Relaxed structures: Ti3W3Al2C4

One point defect at a time was put into Ti3W3Al2C4: C vacancy (site 4 of 4); W vacancy (site 2 of 3). The perfect cell has 48 atoms. Its lattice was held, and the atoms relaxed.

Ti3W3Al2C4 (P3m1), relaxed in r2SCAN:
{"group": "P3m1", "cell": {"a": 3.025, "c": 18.71}, "sites": [["Al", "1a", 0, 0, 0.2485], ["Al", "1a", 0, 0, 0.7525], ["C", "1b", "1/3", "2/3", 0.5705], ["C", "1b", "1/3", "2/3", 0.9316], ["C", "1c", "2/3", "1/3", 0.0687], ["C", "1c", "2/3", "1/3", 0.4301], ["Ti", "1a", 0, 0, 0.9982], ["Ti", "1b", "1/3", "2/3", 0.1277], ["Ti", "1b", "1/3", "2/3", 0.3703], ["W", "1a", 0, 0, 0.4972], ["W", "1c", "2/3", "1/3", 0.6362], ["W", "1c", "2/3", "1/3", 0.8687]]}

Ti3W3Al2C4 (P3m1), relaxed in PBEsol:
{"group": "P3m1", "cell": {"a": 3.012, "c": 18.602}, "sites": [["Al", "1a", 0, 0, 0.2473], ["Al", "1a", 0, 0, 0.7517], ["C", "1b", "1/3", "2/3", 0.5704], ["C", "1b", "1/3", "2/3", 0.9313], ["C", "1c", "2/3", "1/3", 0.0678], ["C", "1c", "2/3", "1/3", 0.4298], ["Ti", "1a", 0, 0, 0.0014], ["Ti", "1c", "2/3", "1/3", 0.6299], ["Ti", "1c", "2/3", "1/3", 0.8725], ["W", "1a", 0, 0, 0.5031], ["W", "1b", "1/3", "2/3", 0.1306], ["W", "1b", "1/3", "2/3", 0.3642]]}

A neutral C vacancy (site 4 of 4) in Ti3W3Al2C4 (P3m1), 48-atom cell, relaxed in r2SCAN:
{"group": "P3m1", "cell": {"a": 6.051, "c": 18.71}, "sites": [["Al", "1b", "1/3", "2/3", 0.2476], ["Al", "1b", "1/3", "2/3", 0.7503], ["Al", "3d", 0.3304, 0.1652, 0.2478], ["Al", "3d", 0.3331, 0.1665, 0.7514], ["C", "1a", 0, 0, 0.5685], ["C", "1c", "2/3", "1/3", 0.0691], ["C", "1c", "2/3", "1/3", 0.4286], ["C", "3d", 0.0004, 0.5002, 0.5702], ["C", "3d", 0.166, 0.3319, 0.0681], ["C", "3d", 0.1671, 0.3343, 0.4297], ["C", "3d", 0.5006, 0.0012, 0.9319], ["Ti", "1b", "1/3", "2/3", 0.0009], ["Ti", "1c", "2/3", "1/3", 0.6297], ["Ti", "1c", "2/3", "1/3", 0.8729], ["Ti", "3d", 0.1662, 0.3323, 0.6296], ["Ti", "3d", 0.1709, 0.3418, 0.8702], ["Ti", "3d", 0.3442, 0.1721, 0.0035], ["W", "1a", 0, 0, 0.1307], ["W", "1a", 0, 0, 0.3648], ["W", "1b", "1/3", "2/3", 0.503], ["W", "3d", 0.0006, 0.5003, 0.3634], ["W", "3d", 0.0016, 0.5008, 0.1323], ["W", "3d", 0.3377, 0.1688, 0.5027]]}

A neutral C vacancy (site 4 of 4) in Ti3W3Al2C4 (P3m1), 48-atom cell, relaxed in PBEsol:
{"group": "P3m1", "cell": {"a": 6.024, "c": 18.602}, "sites": [["Al", "1b", "1/3", "2/3", 0.2475], ["Al", "1b", "1/3", "2/3", 0.7508], ["Al", "3d", 0.3314, 0.1657, 0.2475], ["Al", "3d", 0.3328, 0.1664, 0.7516], ["C", "1a", 0, 0, 0.5697], ["C", "1c", "2/3", "1/3", 0.0685], ["C", "1c", "2/3", "1/3", 0.4294], ["C", "3d", 0.0002, 0.5001, 0.5705], ["C", "3d", 0.166, 0.332, 0.0675], ["C", "3d", 0.167, 0.334, 0.4299], ["C", "3d", 0.5006, 0.0012, 0.9317], ["Ti", "1b", "1/3", "2/3", 0.0006], ["Ti", "1c", "2/3", "1/3", 0.6297], ["Ti", "1c", "2/3", "1/3", 0.8728], ["Ti", "3d", 0.1664, 0.3328, 0.6298], ["Ti", "3d", 0.1704, 0.3408, 0.8706], ["Ti", "3d", 0.344, 0.172, 0.003], ["W", "1a", 0, 0, 0.13], ["W", "1a", 0, 0, 0.3647], ["W", "1b", "1/3", "2/3", 0.5032], ["W", "3d", 0.0002, 0.5001, 0.3639], ["W", "3d", 0.0014, 0.5007, 0.1316], ["W", "3d", 0.335, 0.1675, 0.503]]}

A neutral W vacancy (site 2 of 3) in Ti3W3Al2C4 (P3m1), 48-atom cell, relaxed in r2SCAN:
{"group": "P3m1", "cell": {"a": 6.051, "c": 18.71}, "sites": [["Al", "1b", "1/3", "2/3", 0.2519], ["Al", "1b", "1/3", "2/3", 0.7502], ["Al", "3d", 0.3299, 0.1649, 0.251], ["Al", "3d", 0.3345, 0.1672, 0.7499], ["C", "1a", 0, 0, 0.5685], ["C", "1a", 0, 0, 0.9322], ["C", "1c", "2/3", "1/3", 0.0699], ["C", "1c", "2/3", "1/3", 0.4278], ["C", "3d", 0, 0.5, 0.5673], ["C", "3d", 0.0002, 0.5001, 0.9319], ["C", "3d", 0.1625, 0.3251, 0.4269], ["C", "3d", 0.1666, 0.3332, 0.0701], ["Ti", "1b", "1/3", "2/3", 0.0031], ["Ti", "1c", "2/3", "1/3", 0.6251], ["Ti", "1c", "2/3", "1/3", 0.8732], ["Ti", "3d", 0.1664, 0.3329, 0.8729], ["Ti", "3d", 0.1677, 0.3355, 0.6276], ["Ti", "3d", 0.333, 0.1665, 0.0034], ["W", "1a", 0, 0, 0.1349], ["W", "1b", "1/3", "2/3", 0.4991], ["W", "3d", 0.0002, 0.5001, 0.1327], ["W", "3d", 0.011, 0.5055, 0.3692], ["W", "3d", 0.3229, 0.1615, 0.4972]]}

A neutral W vacancy (site 2 of 3) in Ti3W3Al2C4 (P3m1), 48-atom cell, relaxed in PBEsol:
{"group": "P3m1", "cell": {"a": 6.024, "c": 18.602}, "sites": [["Al", "1b", "1/3", "2/3", 0.2514], ["Al", "1b", "1/3", "2/3", 0.7503], ["Al", "3d", 0.3287, 0.1644, 0.2511], ["Al", "3d", 0.3341, 0.167, 0.7502], ["C", "1a", 0, 0, 0.5687], ["C", "1a", 0, 0, 0.9323], ["C", "1c", "2/3", "1/3", 0.0695], ["C", "1c", "2/3", "1/3", 0.4279], ["C", "3d", 0.0002, 0.5001, 0.932], ["C", "3d", 0.0003, 0.5001, 0.5676], ["C", "3d", 0.1618, 0.3237, 0.4271], ["C", "3d", 0.1665, 0.3331, 0.0695], ["Ti", "1b", "1/3", "2/3", 0.0028], ["Ti", "1c", "2/3", "1/3", 0.6256], ["Ti", "1c", "2/3", "1/3", 0.8734], ["Ti", "3d", 0.1664, 0.3329, 0.8731], ["Ti", "3d", 0.1676, 0.3352, 0.6276], ["Ti", "3d", 0.3331, 0.1665, 0.0031], ["W", "1a", 0, 0, 0.1339], ["W", "1b", "1/3", "2/3", 0.4992], ["W", "3d", 0.0004, 0.5002, 0.1321], ["W", "3d", 0.0108, 0.5054, 0.369], ["W", "3d", 0.3252, 0.1626, 0.4979]]}
